Relaxed structures: CsUCuS3

The amount of Cd in CsUCuS3 was varied, by putting it in place of one Cu atom in cells of 36 and 24 atoms. In each cell the atoms and the lattice relaxed.

Cd substituting for Cu in CsUCuS3 (Cmcm), 16.7% Cd, spin-polarized, relaxed in PBEsol:
{"group": "Amm2", "cell": {"a": 10.194, "b": 11.818, "c": 15.218}, "sites": [["Cd", "2b", 0.5, 0, 0.2016], ["Cs", "2a", 0, 0, 0.4075], ["Cs", "2b", 0.5, 0, 0.925], ["Cs", "4d", 0, 0.1662, 0.9071], ["Cs", "4e", 0.5, 0.1656, 0.426], ["Cu", "2a", 0, 0, 0.134], ["Cu", "4d", 0, 0.1647, 0.6334], ["Cu", "4e", 0.5, 0.1633, 0.7012], ["S", "2a", 0, 0, 0.7199], ["S", "2b", 0.5, 0, 0.6139], ["S", "4c", 0.1908, 0, 0.0548], ["S", "4c", 0.2919, 0, 0.2843], ["S", "4d", 0, 0.1682, 0.2195], ["S", "4e", 0.5, 0.1786, 0.1093], ["S", "8f", 0.1887, 0.1644, 0.5522], ["S", "8f", 0.3098, 0.1662, 0.7806], ["U", "4c", 0.2497, 0, 0.6668], ["U", "8f", 0.2462, 0.1708, 0.1655]]}

Cd substituting for Cu in CsUCuS3 (Cmcm), 25% Cd, spin-polarized, relaxed in PBEsol:
24
Lattice="-7.919 0.0019 0 1.9816 -7.613 0 3.9595 -0.001 10.2292" pbc="T T T"
U -5.896 -7.595 0.041
U -2.019 -7.595 0.041
S 0.002 -5.91 0.591
S -3.956 -5.858 0.653
Cu 0.002 -7.106 2.541
Cs -5.942 -3.657 2.505
Cu -3.958 -7.106 2.574
Cs -1.983 -3.658 2.61
S -3.96 -0.799 2.557
S 0 -0.8 2.558
S -3.958 -5.909 4.523
S 0.004 -5.859 4.462
U -1.937 -7.596 5.073
U 1.941 -7.595 5.074
S 1.981 -1.794 5.542
S -1.981 -1.735 5.722
S -1.848 -6.743 7.672
S 1.854 -6.744 7.672
Cs 3.975 -3.98 7.672
Cs -0.012 -3.911 7.672
Cu -1.98 -0.545 7.672
Cd 1.981 -0.544 7.672
S -1.981 -1.735 9.622
S 1.981 -1.794 9.801
